Relaxed structures: ZrTiSi2

In ZrTiSi2, every Zr atom was replaced by Nb, Hf or Ta. Each began in the structure of ZrTiSi2, and the atoms and the lattice relaxed within its symmetry.

NbTiSi2 (Pmn21), relaxed in PBEsol:
{"group": "Pmn2_1", "cell": {"a": 3.665, "b": 6.461, "c": 4.997}, "sites": [["Nb", "2a", 0, 0.0739, 0.9984], ["Si", "2a", 0, 0.2125, 0.4829], ["Si", "2a", 0, 0.6992, 0.269], ["Ti", "2a", 0, 0.5746, 0.7551]]}

TaTiSi2 (Pmn21), relaxed in PBEsol:
{"group": "Pmn2_1", "cell": {"a": 3.677, "b": 6.429, "c": 4.97}, "sites": [["Si", "2a", 0, 0.2137, 0.4833], ["Si", "2a", 0, 0.6981, 0.2691], ["Ta", "2a", 0, 0.0731, 0.9981], ["Ti", "2a", 0, 0.5759, 0.7549]]}

TaTiSi2 (Pmn21), held on the lattice of ZrTiSi2, relaxed in r2SCAN:
{"group": "Pmn2_1", "cell": {"a": 3.717, "b": 6.75, "c": 5.172}, "sites": [["Si", "2a", 0, 0.2088, 0.4835], ["Si", "2a", 0, 0.7018, 0.2681], ["Ta", "2a", 0, 0.0726, 0.0007], ["Ti", "2a", 0, 0.5755, 0.7532]]}

TaTiSi2 (Pmn21), held on the lattice of ZrTiSi2, relaxed in PBEsol:
{"group": "Pmn2_1", "cell": {"a": 3.699, "b": 6.695, "c": 5.139}, "sites": [["Si", "2a", 0, 0.21, 0.4819], ["Si", "2a", 0, 0.7003, 0.2701], ["Ta", "2a", 0, 0.0726, 0.9998], ["Ti", "2a", 0, 0.5753, 0.7536]]}
